Monoclinic TaW2ReS8 from first principles

The starting structure is that of WS2 (P6_3/mmc), with 1/4 of the W replaced by Re and 1/4 of the W replaced by Ta in one ordered arrangement.

VASP relaxed the cell in r2SCAN+D3(BJ), with PBE PAW potentials (S, Ta_pv, W_sv, Re), a 450 eV cutoff, Gaussian smearing of 0.1 eV.

Computing times, on virtual CPUs of a shared Intel Xeon server
Method | k-points | One run
r2SCAN+D3(BJ) (VASP) | 9×6×9 | not given
r2SCAN+D3(BJ) (GPAW) | 9×6×9 | 38 min on 8 CPUs
r2SCAN-L (VASP) | 9×6×9 | not given
One run is the wall time to compute the 12-atom cell from scratch, at fixed geometry with those k-points, plus any analysis of its bands, orbitals and charges, which differs between methods.

The formation energy's elemental references include the S8 molecule. The density of states is a broadened average over interpolated bands, and can be 20% or more from the value at the Fermi level itself. The k-mesh alone can make changes of about 3% in the density of states, so its trend here is hardly resolved.

Property | r2SCAN+D3(BJ)
Formation energy (eV/atom) | −0.920
Volume per atom (Å³) | 17.98
Density of states within 0.4 eV of E_F (states/eV per atom) | 0.33

It has no band gap in r2SCAN+D3(BJ), and the states at the Fermi level are mainly Re d and W d.

{"space_group": "Cm (No. 8)", "abc_angstrom": [24.657, 3.236, 5.55], "angles": [90, 102.95, 90], "sites": [["S", "2a", 0.8106, 0, 0.482], ["S", "2a", 0.0608, 0, 0.3956], ["S", "2a", 0.9393, 0, 0.6105], ["S", "2a", 0.1893, 0, 0.5236], ["S", "2a", 0.3098, 0, 0.9737], ["S", "2a", 0.5628, 0, 0.8937], ["S", "2a", 0.4402, 0, 0.103], ["S", "2a", 0.6872, 0, 0.0174], ["Ta", "2a", 0.875, 0, 0.2064], ["W", "2a", 0.625, 0, 0.2974], ["W", "2a", 0.3749, 0, 0.7095], ["Re", "2a", 0.125, 0, 0.7872]]}